Crystal record: CdHg2Zn2Se5 (Imm2)

The starting structure is that of CdZn4Se5 (I-4m2), with 1/2 of the Zn replaced by Hg in one ordered arrangement.

Structure relaxed by r2SCAN in our DFT code. Also run on that structure: the hybrid HSE06 (VASP).

Computing times, on virtual CPUs of a shared AMD EPYC server
Method | k-points | One run
r2SCAN (our DFT code) | 6×6×6 | 2.7 min on 1 CPU
mBEEF (VASP) | 6×6×6 | not given
mBJ (VASP) | 6×6×6 | not given
r2SCAN0 (VASP) | 3×3×3 | not given
HSE06 (VASP) | 3×3×3 | not given
One run is the wall time to compute the 10-atom cell from scratch, at fixed geometry with those k-points, plus any analysis of its bands, orbitals and charges, which differs between methods.

Spin-orbit coupling is left out of the properties listed below, though the crystal holds Hg. For the thermal conductivity, force constants were fitted to randomly displaced supercells, with k-meshes of their own, for the phonons' Boltzmann equation with three-phonon, four-phonon and isotope scattering. The crystal is perfect, ordered and at its 0 K volume, and conduction and scattering by electrons are left out. With r2SCAN or PBEsol, half of about 90 measured crystals came within a fifth and nine in ten within a factor of 2, not counting the softest and most anharmonic, for which no value is given. Heat that tunnels between modes is added, by Wigner's formula. Where a gap was too narrow for Born charges, long-range dipole forces are left out, which in tests changed a value by up to about 10%. Where vibrations are sensitive to thermal motion, as here, PBEsol has typically come out a sixth too low. A random alloy can conduct several times less than an ordered one, and tens of times less if its masses differ widely. A learned potential lacks long-range dipole forces, and is typically 10 to 25% from DFT.

Band gap (eV): r2SCAN gives 0.35, HSE06 gives 0.87
Formation energy (eV/atom): r2SCAN gives −0.575
Volume per atom (Å³): r2SCAN gives 26.52
Mean lattice thermal conductivity at 300 K (W/(m K)): r2SCAN gives 0.89

In r2SCAN the valence edge is mainly Se p; the conduction edge is mainly Hg s and Se s. r2SCAN0 typically makes a semiconductor's gap 0.7 eV too wide. The hybrid r2SCAN0 in the program VASP disagrees on the band gap, giving 1.70 eV. PBEsol in our DFT code disagrees on the mean lattice thermal conductivity at 300 K, giving 1.25 W/(m K).

At 0 K, r2SCAN finds no imaginary vibration at the zone centre.

The crystal is orthorhombic (Imm2). Its primitive cell in extended XYZ format, in Å:
10
Lattice="0 -4.1891 0 -4.1926 0 0 2.0963 -2.0945 -15.1002" pbc="T T T"
Zn 0 -4.189 -3.181
Zn -2.096 -2.095 -5.856
Se -2.096 -4.189 -7.178
Se 0 -2.095 -10.462
Se -2.096 -4.189 -13.74
Se -2.096 -4.189 -1.855
Se 0 -2.095 -4.521
Cd -2.096 -2.095 -0.239
Hg 0 -4.189 -8.822
Hg -2.096 -2.095 -12.096